Relaxed structures: MnWO4

One point defect at a time was put into MnWO4: Mn vacancy; W interstitial. The perfect cell has 36 atoms. Its lattice was held, and the atoms relaxed.

A neutral Mn vacancy in MnWO4 (Cmcm), 36-atom cell, spin-polarized, not the ground state, relaxed in r2SCAN:
{"group": "P-1", "cell": {"a": 8.447, "b": 8.447, "c": 8.833, "alpha": 69.32, "beta": 69.32, "gamma": 62.42}, "sites": [["Mn", "1h", 0.5, 0.5, 0.5], ["Mn", "2i", 0.1559, 0.1603, 0.1543], ["Mn", "2i", 0.3354, 0.3282, 0.3276], ["O", "2i", 0.0249, 0.9618, 0.7203], ["O", "2i", 0.0532, 0.6046, 0.8063], ["O", "2i", 0.098, 0.5536, 0.318], ["O", "2i", 0.1468, 0.218, 0.9084], ["O", "2i", 0.2119, 0.1303, 0.4104], ["O", "2i", 0.3, 0.3683, 0.5685], ["O", "2i", 0.3029, 0.7341, 0.494], ["O", "2i", 0.3237, 0.668, 0.0036], ["O", "2i", 0.3365, 0.293, 0.0906], ["O", "2i", 0.353, 0.9161, 0.135], ["O", "2i", 0.4147, 0.8842, 0.6659], ["O", "2i", 0.4967, 0.4791, 0.7295], ["W", "2i", 0.0989, 0.4095, 0.7402], ["W", "2i", 0.2387, 0.9271, 0.5751], ["W", "2i", 0.4641, 0.702, 0.0798]]}

A neutral Mn vacancy in MnWO4 (Cmcm), 36-atom cell, spin-polarized, not the ground state, relaxed in PBEsol:
{"group": "P-1", "cell": {"a": 8.394, "b": 8.394, "c": 8.781, "alpha": 69.39, "beta": 69.39, "gamma": 62.44}, "sites": [["Mn", "1h", 0.5, 0.5, 0.5], ["Mn", "2i", 0.1565, 0.1583, 0.1524], ["Mn", "2i", 0.3331, 0.3265, 0.3296], ["O", "2i", 0.0243, 0.9592, 0.7297], ["O", "2i", 0.0524, 0.6083, 0.8065], ["O", "2i", 0.1027, 0.5497, 0.317], ["O", "2i", 0.1485, 0.2194, 0.907], ["O", "2i", 0.2074, 0.1334, 0.4167], ["O", "2i", 0.2985, 0.738, 0.4932], ["O", "2i", 0.2996, 0.3703, 0.5635], ["O", "2i", 0.3251, 0.6613, 0.0005], ["O", "2i", 0.3334, 0.289, 0.0992], ["O", "2i", 0.3523, 0.9159, 0.1296], ["O", "2i", 0.4216, 0.8788, 0.6672], ["O", "2i", 0.4923, 0.4781, 0.7332], ["W", "2i", 0.0985, 0.4126, 0.7382], ["W", "2i", 0.238, 0.9265, 0.5799], ["W", "2i", 0.467, 0.6992, 0.0746]]}

A neutral Mn vacancy in MnWO4 (Cmcm), 36-atom cell, spin-polarized, not the ground state, relaxed in r2SCAN+rVV10:
{"group": "P-1", "cell": {"a": 8.357, "b": 8.357, "c": 8.769, "alpha": 69.77, "beta": 69.77, "gamma": 62.37}, "sites": [["Mn", "1h", 0.5, 0.5, 0.5], ["Mn", "2i", 0.1556, 0.1603, 0.1551], ["Mn", "2i", 0.3369, 0.3295, 0.3272], ["O", "2i", 0.0217, 0.9672, 0.7223], ["O", "2i", 0.0567, 0.601, 0.8099], ["O", "2i", 0.0977, 0.5568, 0.32], ["O", "2i", 0.1484, 0.2111, 0.9086], ["O", "2i", 0.2068, 0.1353, 0.4094], ["O", "2i", 0.2975, 0.7357, 0.495], ["O", "2i", 0.3041, 0.3632, 0.5706], ["O", "2i", 0.3197, 0.6717, 0.0004], ["O", "2i", 0.3341, 0.2973, 0.0907], ["O", "2i", 0.3586, 0.9148, 0.1371], ["O", "2i", 0.415, 0.8892, 0.6654], ["O", "2i", 0.4997, 0.4843, 0.7295], ["W", "2i", 0.1004, 0.4053, 0.7414], ["W", "2i", 0.2359, 0.9312, 0.5753], ["W", "2i", 0.4646, 0.6997, 0.0795]]}

A neutral W interstitial in MnWO4 (Cmcm), 36-atom cell, spin-polarized, not the ground state, relaxed in r2SCAN:
37
Lattice="2.9349 4.3771 -6.6009 2.9349 -4.3771 -6.6009 -5.8699 0 -6.6009" pbc="T T T"
Mn -0.064 -0.118 -16.565
O 1.46 -0.32 -14.965
O -1.402 -0.379 -14.923
O -0.027 1.734 -13.671
Mn -0.03 -0.218 -13.294
O -0.288 -2.067 -12.593
O 4.441 0.31 -11.686
O -1.343 4.027 -11.716
O -1.48 0.254 -11.638
W -3.034 1.175 -11.617
O 1.537 0.174 -11.525
W 2.939 1.289 -11.506
W -0.465 -2.943 -11.078
O -2.13 -2.702 -10.37
O -3.031 2.204 -10.19
Mn 0.063 0.054 -10.023
O 3.048 2.16 -9.995
O 0.35 -1.952 -9.873
O 0.125 2.134 -9.868
O 2.954 -2.304 -9.762
O -1.279 -0.077 -8.562
W 0.034 3.084 -8.358
W 2.91 -1.3 -8.325
O -4.483 -0.154 -8.326
O 1.54 -0.118 -8.285
O 1.476 4.14 -8.211
W -2.824 -0.901 -8.002
O 2.793 -2.329 -6.904
O -0.075 2.065 -6.928
Mn -0.004 0.061 -6.833
Mn -5.799 -0.052 -6.671
O 2.811 2.217 -6.427
O -0.48 -1.807 -6.115
W -2.63 -1.207 -5.745
O 1.336 0.139 -5.033
O -1.859 0.162 -4.477
Mn -0.025 -0.002 -3.31

A neutral W interstitial in MnWO4 (Cmcm), 36-atom cell, spin-polarized, not the ground state, relaxed in PBEsol:
37
Lattice="2.9199 4.351 -6.5578 2.9199 -4.351 -6.5578 -5.8399 0 -6.5578" pbc="T T T"
Mn -0.067 -0.108 -16.429
O -1.4 -0.359 -14.79
O 1.434 -0.35 -14.839
O 0.005 1.753 -13.594
Mn -0.025 -0.166 -13.195
O -0.273 -2.015 -12.544
O -1.258 4.043 -11.713
O -1.5 0.247 -11.56
W -3.052 1.189 -11.555
O 1.486 0.152 -11.456
O 4.449 0.266 -11.548
W 2.93 1.239 -11.447
W -0.483 -2.891 -11.017
O -2.136 -2.669 -10.181
O -3.03 2.237 -10.134
Mn 0.043 0.082 -10
O 3.004 2.222 -9.99
O 0.123 2.093 -9.851
O 0.321 -1.811 -9.844
O 2.903 -2.316 -9.633
O -1.263 -0.057 -8.575
O -4.436 -0.216 -8.335
W 0.035 3.038 -8.319
W 2.892 -1.314 -8.184
W -2.785 -0.994 -8.085
O 1.491 -0.178 -8.093
O 1.488 4.077 -8.112
O -0.098 1.966 -6.922
O 2.85 -2.402 -6.791
Mn -0.203 0.011 -6.797
Mn -5.694 -0.099 -6.625
O 2.795 2.226 -6.419
O -0.396 -1.862 -6.165
W -2.412 -1.064 -5.749
O 1.269 0.18 -4.992
O -1.888 0.233 -4.284
Mn -0.038 0.01 -3.292

A neutral W interstitial in MnWO4 (Cmcm), 36-atom cell, spin-polarized, not the ground state, relaxed in r2SCAN+rVV10:
37
Lattice="2.931 4.3277 -6.5214 2.931 -4.3277 -6.5214 -5.862 0 -6.5214" pbc="T T T"
Mn -0.083 -0.109 -16.369
O 1.482 -0.279 -14.82
O -1.401 -0.366 -14.735
O -0.032 1.697 -13.536
Mn 0.003 -0.236 -13.136
O -0.272 -2.066 -12.425
O 4.441 0.279 -11.551
O -1.464 0.225 -11.497
W -3.021 1.138 -11.476
O -1.356 3.975 -11.531
O 1.54 0.123 -11.404
W 2.935 1.251 -11.378
W -0.488 -2.915 -10.901
O -2.163 -2.616 -10.228
O -3.024 2.157 -10.043
Mn 0.072 0.04 -9.902
O 3.041 2.117 -9.863
O 0.143 2.109 -9.78
O 2.948 -2.248 -9.688
O 0.337 -1.964 -9.665
O -1.285 -0.032 -8.457
W 0.05 3.063 -8.27
W 2.893 -1.264 -8.236
O -4.476 -0.125 -8.249
O 1.539 -0.065 -8.189
O 1.491 4.114 -8.113
W -2.825 -0.886 -7.928
O 2.772 -2.29 -6.811
O -0.082 2.077 -6.817
Mn -0.015 0.076 -6.738
Mn -5.772 -0.048 -6.592
O 2.825 2.18 -6.366
O -0.498 -1.801 -6.065
W -2.638 -1.21 -5.669
O 1.338 0.102 -4.985
O -1.857 0.151 -4.412
Mn -0.027 0.003 -3.287
